Relaxed structures: Mg2TiSn3O10

Biaxial strain was applied to Mg2TiSn3O10 in the (001) plane. Positive strain is tensile. Indices refer to the conventional cell of the ordered crystal (Cm). The atoms and the rest of the lattice relaxed, so that the only stress is the imposed one.

Mg2TiSn3O10 (Cm), +0.75% biaxial strain in the (001) plane, relaxed in LDA (VASP):
{"group": "Cm", "cell": {"a": 10.206, "b": 3.895, "c": 10.045, "beta": 90.5}, "sites": [["Mg", "2a", 0.188, 0, 0.7525], ["Mg", "2a", 0.3087, 0.5, 0.2441], ["O", "2a", 0.0512, 0, 0.6159], ["O", "2a", 0.0558, 0, 0.892], ["O", "2a", 0.1926, 0.5, 0.4311], ["O", "2a", 0.1938, 0.5, 0.0637], ["O", "2a", 0.2225, 0, 0.2445], ["O", "2a", 0.2724, 0.5, 0.7514], ["O", "2a", 0.3025, 0, 0.5658], ["O", "2a", 0.3048, 0, 0.9404], ["O", "2a", 0.4439, 0.5, 0.382], ["O", "2a", 0.4652, 0.5, 0.1178], ["Sn", "2a", 0.1327, 0, 0.4298], ["Sn", "2a", 0.3628, 0.5, 0.5665], ["Sn", "2a", 0.3655, 0.5, 0.9355], ["Ti", "2a", 0.1374, 0, 0.0669]]}

Mg2TiSn3O10 (Cm), +1.5% biaxial strain in the (001) plane, relaxed in LDA (VASP):
{"group": "Cm", "cell": {"a": 10.282, "b": 3.924, "c": 9.997, "beta": 90.55}, "sites": [["Mg", "2a", 0.1883, 0, 0.7525], ["Mg", "2a", 0.3084, 0.5, 0.2443], ["O", "2a", 0.0506, 0, 0.6164], ["O", "2a", 0.0553, 0, 0.8918], ["O", "2a", 0.1927, 0.5, 0.4312], ["O", "2a", 0.1944, 0.5, 0.0634], ["O", "2a", 0.222, 0, 0.2446], ["O", "2a", 0.2724, 0.5, 0.7513], ["O", "2a", 0.3024, 0, 0.5658], ["O", "2a", 0.3047, 0, 0.9402], ["O", "2a", 0.4444, 0.5, 0.3818], ["O", "2a", 0.4659, 0.5, 0.118], ["Sn", "2a", 0.1327, 0, 0.4303], ["Sn", "2a", 0.3627, 0.5, 0.5661], ["Sn", "2a", 0.3654, 0.5, 0.9359], ["Ti", "2a", 0.1375, 0, 0.0663]]}

Mg2TiSn3O10 (Cm), +2.25% biaxial strain in the (001) plane, relaxed in LDA (VASP):
{"group": "Cm", "cell": {"a": 10.358, "b": 3.953, "c": 9.952, "beta": 90.62}, "sites": [["Mg", "2a", 0.1886, 0, 0.7525], ["Mg", "2a", 0.3081, 0.5, 0.2445], ["O", "2a", 0.0501, 0, 0.6168], ["O", "2a", 0.0549, 0, 0.8915], ["O", "2a", 0.1927, 0.5, 0.4313], ["O", "2a", 0.1952, 0.5, 0.0631], ["O", "2a", 0.2214, 0, 0.2448], ["O", "2a", 0.2726, 0.5, 0.7512], ["O", "2a", 0.3022, 0, 0.5659], ["O", "2a", 0.3046, 0, 0.9402], ["O", "2a", 0.4447, 0.5, 0.3815], ["O", "2a", 0.4666, 0.5, 0.1181], ["Sn", "2a", 0.1326, 0, 0.4308], ["Sn", "2a", 0.3626, 0.5, 0.5658], ["Sn", "2a", 0.3655, 0.5, 0.9363], ["Ti", "2a", 0.1376, 0, 0.0658]]}

Mg2TiSn3O10 (Cm), +2.25% biaxial strain in the (001) plane, other dimensions held, relaxed in LDA (VASP):
{"group": "Cm", "cell": {"a": 10.358, "b": 3.953, "c": 10.097, "beta": 90.46}, "sites": [["Mg", "2a", 0.1873, 0, 0.7523], ["Mg", "2a", 0.3092, 0.5, 0.2446], ["O", "2a", 0.0502, 0, 0.6155], ["O", "2a", 0.0554, 0, 0.8929], ["O", "2a", 0.1934, 0.5, 0.4317], ["O", "2a", 0.1959, 0.5, 0.0635], ["O", "2a", 0.2197, 0, 0.2447], ["O", "2a", 0.2742, 0.5, 0.7513], ["O", "2a", 0.3016, 0, 0.5654], ["O", "2a", 0.3039, 0, 0.9403], ["O", "2a", 0.4447, 0.5, 0.3826], ["O", "2a", 0.4663, 0.5, 0.1167], ["Sn", "2a", 0.1328, 0, 0.4308], ["Sn", "2a", 0.3625, 0.5, 0.5657], ["Sn", "2a", 0.3653, 0.5, 0.936], ["Ti", "2a", 0.1377, 0, 0.0662]]}
